Trigonal Ti4S7Te from first principles

Ti4S7Te was built from Sn4S7Te (R3m; itself made from SnS2 by substitution) by replacing Sn by Ti.

How was it computed?
We optimised the atoms and lattice with plane-wave PBEsol in VASP, keeping the symmetry. We then ran GLLB-SC (GPAW) on the result. For comparison we relaxed it with the machine-learned potential MACE-MPA-0.

Computing times, on virtual CPUs of a shared server
Method | k-points | One run
PBEsol (VASP) | 4×4×4 | not given
GLLB-SC (GPAW) | 4×4×4 | 3 min on 2 CPUs
MACE-MPA-0 | n/a | under 1 s on 1 CPU
One run is the wall time to compute the 12-atom cell from scratch, at fixed geometry with those k-points, plus any analysis of its bands, orbitals and charges, which differs between methods.

Spin-orbit coupling is left out of the properties listed below, though the crystal holds Te. The formation energy's elemental references include the S8 molecule.

Where are the atoms?
{"space_group": "R3m (No. 160, hexagonal axes)", "abc_angstrom": [6.99, 6.99, 16.536], "angles": [90, 90, 120], "sites": [["S", "9b", 0.0067, 0.5034, 0.1279], ["S", "3a", 0, 0, 0.6304], ["S", "9b", 0.321, 0.1605, 0.2911], ["Ti", "9b", 0.175, 0.35, 0.2121], ["Ti", "3a", 0, 0, 0.3727], ["Te", "3a", 0, 0, 0.1034]]}

What does the calculation predict?
Property | Method and value
Band gap (eV) | GLLB-SC gives 0.36
Formation energy (eV/atom) | PBEsol gives −1.253, MACE-MPA-0 gives −1.195
Volume per atom (Å³) | PBEsol gives 19.44, MACE-MPA-0 gives 20.99
Bulk modulus (GPa) | MACE-MPA-0 gives 48

What is known of its stability?
At 0 K, MACE-MPA-0 finds no imaginary vibration at the zone centre.